Computed properties of NbCr7 (I4/mmm)

NbCr7 was modelled from VCr7 (I4/mmm) by replacing V by Nb.

We optimised the atoms and lattice with plane-wave r2SCAN in our DFT code, keeping the symmetry. We then ran PBEsol+SOC (VASP) on the result. For comparison we relaxed it with the hybrid HSE06 (our DFT code) and PBEsol (our DFT code).

Computing times, on virtual CPUs of a shared AMD EPYC server
Method | k-points | One run
r2SCAN (our DFT code) | 10×10×10 | 48 s on 1 CPU
PBEsol (our DFT code) | 10×10×10 | 41 s on 1 CPU
PBEsol+SOC (VASP) | 10×10×10 | not given
r2SCAN-L (VASP) | 10×10×10 | not given
r2SCAN+rVV10 (our DFT code) | 10×10×10 | 47 s on 1 CPU
HSE03 (our DFT code) | 8×8×8 | 77 s on 8 CPUs
HSE06 (our DFT code) | 8×8×8 | 48 s on 8 CPUs
One run is the wall time to compute the 8-atom cell from scratch, at fixed geometry with those k-points, plus any analysis of its bands, orbitals and charges, which differs between methods.

The properties listed below are for a state with no moment on Cr. HSE06 tends to make a metal's bands too wide and its moments too large, so a GGA is often nearer to measurement. The density of states is a broadened average over interpolated bands, and can be 20% or more from the value at the Fermi level itself. A review of the runs doubts the formation energy from r2SCAN (our DFT code), r2SCAN+rVV10 (our DFT code) and HSE06 (our DFT code), as a missing or small moment may come from starting with too little spin, or none.

Property | Method and value
Formation energy (eV/atom) | r2SCAN gives 0.306, HSE06 gives 0.984, PBEsol gives 0.072
Volume per atom (Å³) | r2SCAN gives 12.17, HSE06 gives 11.96, PBEsol gives 11.96
Bulk modulus (GPa) | PBEsol gives 260
Density of states at E_F (states/eV per atom) | r2SCAN gives 0.60, HSE06 gives 0.45, PBEsol gives 0.65, PBEsol+SOC gives 0.67
Shear modulus (GPa) | PBEsol gives 108
Debye temperature from elasticity (K) | PBEsol gives 539
Highest phonon at Γ (cm⁻¹) | r2SCAN gives 339, HSE06 gives 366, PBEsol gives 331

It has no band gap in r2SCAN, and the states at the Fermi level are mainly Cr d. It has none in HSE03 or HSE06 either.

At 0 K, r2SCAN finds no imaginary vibration at the zone centre. In r2SCAN it is unstable against its elements.

The crystal is tetragonal (I4/mmm). Its primitive cell in fractional coordinates:
a, b, c = 4.092, 4.092, 6.496 Å; α, β, γ = 108.36°, 71.64°, 90°
Nb 0 0 0
Cr 0.5 0.5 0
Cr 0.2508 0.7492 0.4984
Cr 0.7492 0.2508 0.5016
Cr 0.63 0.87 0.74
Cr 0.37 0.13 0.26
Cr 0.13 0.37 0.74
Cr 0.87 0.63 0.26